Crystal record: Ta2VNi6Zn3 (Cmmm)

Ta2VNi6Zn3 was modelled from VNi2Zn (P4/mmm) by replacing 66.7% of the V by Ta in an ordered pattern.

The DFT code relaxed the cell in r2SCAN, with the DFT code's soft PAW datasets, plane waves to 500 eV, Gaussian smearing of 0.1 eV. A copy was also relaxed with PBEsol and the machine-learned potential PET-OMat-S.

Computing times, on virtual CPUs of a shared AMD EPYC server
Method | k-points | One run
r2SCAN | 8×8×4 | 1.7 min on 1 CPU
PBEsol | 8×8×4 | 67 s on 1 CPU
r2SCAN (second run) | 8×8×4 | 79 s on 1 CPU
PET-OMat-S | n/a | under 1 s on 1 CPU
One run is the wall time to compute the 12-atom cell from scratch, at fixed geometry with those k-points, plus any analysis of its bands, orbitals and charges, which differs between methods.

r2SCAN: This metal's shear constants change too much with the k-mesh or smearing to give. The properties listed below are for a state with no moment on Ni. The density of states is a broadened average over interpolated bands, and can be 20% or more from the value at the Fermi level itself.

Formation energy (eV/atom): r2SCAN gives −0.229, PBEsol gives −0.258, PET-OMat-S gives −0.237
Volume per atom (Å³): r2SCAN gives 12.41, PBEsol gives 12.27, PET-OMat-S gives 12.80
Bulk modulus (GPa): r2SCAN gives 192, PBEsol gives 195, PET-OMat-S gives 169
Density of states within 0.4 eV of E_F (states/eV per atom): r2SCAN gives 0.59, PBEsol gives 0.62
Shear modulus (GPa): PBEsol gives 77, PET-OMat-S gives 69
Debye temperature from elasticity (K): PBEsol gives 385, PET-OMat-S gives 367

It has no band gap in r2SCAN.

At 0 K, PBEsol finds no imaginary vibration at the zone centre. Its r2SCAN energy of mixing from VNi2Zn and TaNi2Zn in the P4/mmm structure is −8 meV/atom.

The crystal is orthorhombic, Cmmm (No. 65), with a = 3.782 Å, b = 11.355 Å, c = 6.934 Å. Its sites are Ta 4i (0, 0.3415, 0); V 2a (0, 0, 0); Ni 8n (0, 0.1653, 0.263), 4l (0, 1/2, 0.267); Zn 4j (0, 0.3320, 1/2), 2d (0, 0, 1/2).